Relaxed structures from a DFT study of Zr on Ga's site in GaAs (F-43m)

They can include metastable forms and reference structures, such as a clean host or a free molecule. Learned potentials proposed many of the starting structures, and made any amorphous part.

A periodic cell (As27Ga26Zr, net moment 1 μB), relaxed in HSE06:
54
Lattice="-8.502 0 8.502 0 8.502 8.502 -8.502 8.502 0" pbc="T T T"
Ga -5.668 2.842 2.834
Ga -2.865 0.024 2.861
As -4.25 4.261 4.25
As -7.088 7.095 4.238
As -9.918 9.927 4.25
Ga -5.637 0.023 5.641
Ga -8.502 14.142 5.643
Ga -2.835 2.844 5.665
Ga -8.496 2.857 5.658
Ga -11.328 5.671 5.667
Ga -5.67 5.684 5.659
Ga -8.503 8.507 5.661
Ga -5.668 11.335 5.672
As -7.08 4.269 7.079
As -9.917 7.092 7.083
As -4.251 7.091 7.083
As -12.751 9.932 7.086
As -7.085 9.918 7.085
As -9.92 12.754 7.089
Ga -11.331 2.847 8.502
Ga -5.667 2.854 8.5
Ga -14.118 5.625 8.496
Ga -2.878 5.634 8.505
Ga -8.502 5.677 8.5
Ga -11.338 8.508 8.496
Ga -5.665 8.508 8.503
Ga -8.502 11.336 8.499
Zr -8.486 16.884 8.509
As -9.921 4.269 9.923
As -12.751 7.092 9.918
As -7.085 7.093 9.919
As -9.917 9.918 9.916
As -4.252 9.931 9.917
As -12.772 12.739 9.92
As -7.082 12.753 9.914
As -15.56 9.999 9.958
As -10.04 15.492 10.021
Ga -8.51 2.863 11.35
Ga -11.334 5.684 11.34
Ga -5.673 5.674 11.333
Ga -14.159 8.522 11.339
Ga -8.5 8.508 11.339
Ga -11.334 11.336 11.327
Ga -8.502 14.14 11.361
As -15.583 12.745 12.749
As -9.913 7.094 12.763
As -12.749 9.93 12.752
As -7.084 9.926 12.753
As -9.92 12.741 12.758
As -12.751 15.592 12.753
Ga -11.343 8.521 14.166
As -15.459 15.483 15.485
As -9.937 9.983 15.557
As -12.725 12.731 15.582

A periodic cell (As27Ga26Zr, charge +1), relaxed in DD-RSH-CAM:
54
Lattice="-8.502 0 8.502 0 8.502 8.502 -8.502 8.502 0" pbc="T T T"
Ga -2.842 2.852 0.031
Ga -5.615 5.628 0.022
Ga -5.671 2.854 2.834
Ga -0.031 2.862 2.849
Ga -2.881 0.055 2.877
Ga -8.485 5.629 2.886
As -4.252 4.262 4.25
As -7.086 7.101 4.252
As -9.915 9.929 4.263
Ga -5.624 0.055 5.621
Ga -0.027 5.628 5.613
Ga -8.478 2.85 5.663
Ga -2.834 2.851 5.665
Ga -11.327 5.679 5.678
Ga -5.666 5.68 5.659
Ga -8.503 8.507 5.675
Ga -5.676 11.335 5.677
As -7.085 4.274 7.081
As -9.916 7.094 7.088
As -4.259 7.1 7.081
As -12.737 9.93 7.086
As -7.088 9.923 7.087
As -9.913 12.755 7.088
Ga -5.651 2.863 8.465
Ga -2.89 5.628 8.47
Ga -8.502 5.681 8.502
Ga -11.329 8.507 8.5
Ga -5.676 8.507 8.502
Ga -8.503 11.332 8.501
Zr -8.472 16.839 8.531
As -9.921 4.274 9.92
As -12.749 7.101 9.92
As -7.088 7.094 9.916
As -9.917 9.923 9.916
As -4.269 9.932 9.916
As -15.564 9.988 9.935
As -12.769 12.74 9.927
As -7.093 12.759 9.913
As -10.056 15.487 10.037
Ga -11.342 5.68 11.34
Ga -5.678 5.68 11.325
Ga -8.502 8.507 11.328
Ga -11.327 11.335 11.327
Ga -14.15 8.512 11.355
As -9.921 7.101 12.748
As -7.09 9.932 12.739
As -15.577 12.74 12.737
As -12.746 9.942 12.76
As -9.928 12.736 12.775
As -12.752 15.583 12.753
Ga -11.344 8.509 14.163
As -15.462 15.486 15.455
As -9.913 9.951 15.601
As -12.731 12.735 15.58

A periodic cell (As27Ga26Zr, charge -1, net moment 2 μB), relaxed in DD-RSH-CAM:
54
Lattice="-8.502 0 8.502 0 8.502 8.502 -8.502 8.502 0" pbc="T T T"
As -7.086 7.084 4.24
As -9.921 9.919 4.239
As -4.25 4.253 4.252
Ga -5.668 5.678 5.669
Ga -8.504 8.503 5.655
Ga -11.339 11.322 5.665
Ga -8.489 14.146 5.666
As -7.08 4.258 7.082
As -9.919 7.09 7.084
As -4.238 7.084 7.088
As -12.764 9.919 7.082
As -7.082 9.912 7.085
As -9.921 12.741 7.082
Zr -8.503 0.017 8.499
Ga -8.502 5.668 8.502
Ga -11.348 8.503 8.5
Ga -5.654 8.502 8.505
Ga -8.501 11.332 8.503
Ga -14.154 11.354 8.513
Ga -11.336 14.147 8.514
Ga -5.662 14.144 8.491
As -9.922 4.258 9.924
As -12.763 7.084 9.918
As -7.083 7.09 9.921
As -9.919 9.912 9.921
As -4.237 9.918 9.924
As -7.08 12.741 9.924
As -12.755 12.758 9.918
As -15.513 10.01 9.993
As -9.959 15.511 9.964
Ga -11.335 5.678 11.337
Ga -14.156 8.521 11.35
Ga -11.335 11.342 11.334
Ga -5.664 11.321 11.34
Ga -8.514 14.144 11.343
Ga -14.164 14.176 11.341
Ga -11.327 16.973 11.33
Ga -8.499 8.502 11.35
Ga -16.992 11.355 11.352
As -9.916 7.084 12.767
As -12.753 9.933 12.752
As -7.081 9.918 12.768
As -15.586 12.758 12.75
As -9.922 12.757 12.757
As -12.753 15.611 12.753
Ga -11.352 8.521 14.155
Ga -14.172 11.342 14.171
Ga -8.512 11.357 14.153
Ga -11.342 14.177 14.165
Ga -14.175 16.973 14.178
As -9.999 10.016 15.507
As -15.541 15.51 15.545
As -12.749 12.756 15.587
Ga -11.352 11.356 16.995

A periodic cell (As27Ga26Zr, net moment 1 μB), relaxed in DD-RSH-CAM:
54
Lattice="-8.502 0 8.502 0 8.502 8.502 -8.502 8.502 0" pbc="T T T"
Ga -5.668 2.842 2.834
Ga -2.865 0.024 2.861
As -4.25 4.261 4.25
As -7.088 7.095 4.238
As -9.918 9.927 4.25
Ga -5.637 0.023 5.641
Ga -8.502 14.142 5.643
Ga -2.835 2.844 5.665
Ga -8.496 2.857 5.658
Ga -11.328 5.671 5.667
Ga -5.67 5.684 5.659
Ga -8.503 8.507 5.661
Ga -5.668 11.335 5.672
As -7.08 4.269 7.079
As -9.917 7.092 7.083
As -4.251 7.091 7.083
As -12.751 9.932 7.086
As -7.085 9.918 7.085
As -9.92 12.754 7.089
Ga -11.331 2.847 8.502
Ga -5.667 2.854 8.5
Ga -14.118 5.625 8.496
Ga -2.878 5.634 8.505
Ga -8.502 5.677 8.5
Ga -11.338 8.508 8.496
Ga -5.665 8.508 8.503
Ga -8.502 11.336 8.499
Zr -8.486 16.884 8.509
As -9.921 4.269 9.923
As -12.751 7.092 9.918
As -7.085 7.093 9.919
As -9.917 9.918 9.916
As -4.252 9.931 9.917
As -12.772 12.739 9.92
As -7.082 12.753 9.914
As -15.56 9.999 9.958
As -10.04 15.492 10.021
Ga -8.51 2.863 11.35
Ga -11.334 5.684 11.34
Ga -5.673 5.674 11.333
Ga -14.159 8.522 11.339
Ga -8.5 8.508 11.339
Ga -11.334 11.336 11.327
Ga -8.502 14.14 11.361
As -15.583 12.745 12.749
As -9.913 7.094 12.763
As -12.749 9.93 12.752
As -7.084 9.926 12.753
As -9.92 12.741 12.758
As -12.751 15.592 12.753
Ga -11.343 8.521 14.166
As -15.459 15.483 15.485
As -9.937 9.983 15.557
As -12.725 12.731 15.582
